Relaxed structures: CoAuAgGa

Films of CoAuAgGa with (110) faces were cut to different thicknesses. Each has the bulk's composition, and bare surfaces. Indices refer to the conventional cell of the ordered crystal (P4mm). The in-plane lattice was held at the bulk's, and all atoms relaxed.

The (110) surface of CoAuAgGa (P4mm), 4.1 Å film, relaxed in PBEsol (GPAW):
8
Lattice="6.9199 0 0 0 4.0985 0 0 0 15.038" pbc="T T F"
Ga 1.958 0 6.226
Au 5.035 0 6.512
Ag 0.209 2.049 6.474
Co 3.178 2.049 6.803
Co 3.178 0 8.235
Au 5.035 2.049 8.526
Ag 0.209 0 8.564
Ga 1.958 2.049 8.812

The (110) surface of CoAuAgGa (P4mm), 6.1 Å film, relaxed in PBEsol (GPAW):
12
Lattice="6.9199 0 0 0 4.0985 0 0 0 17.076" pbc="T T F"
Ga 2.11 0 6.279
Ag 0.189 2.049 6.411
Au 4.956 0 6.542
Co 3.238 2.049 6.741
Ag 0.113 0 8.538
Co 3.156 0 8.538
Ga 1.8 2.049 8.538
Au 5.084 2.049 8.538
Co 3.238 2.049 10.335
Au 4.956 0 10.534
Ag 0.189 2.049 10.665
Ga 2.11 0 10.797

The (110) surface of CoAuAgGa (P4mm), 8.2 Å film, relaxed in PBEsol (GPAW):
16
Lattice="6.9199 0 0 0 4.0985 0 0 0 19.1141" pbc="T T F"
Ga 2.089 0 6.244
Ag 0.238 2.049 6.424
Au 4.951 0 6.506
Co 3.197 2.049 6.698
Ag 0.096 0 8.48
Co 3.239 0 8.523
Au 5.036 2.049 8.525
Ga 1.914 2.049 8.605
Ga 1.914 0 10.509
Au 5.036 0 10.589
Ag 0.096 2.049 10.634
Co 3.239 2.049 10.591
Co 3.197 0 12.416
Au 4.951 2.049 12.608
Ag 0.238 0 12.69
Ga 2.089 2.049 12.87
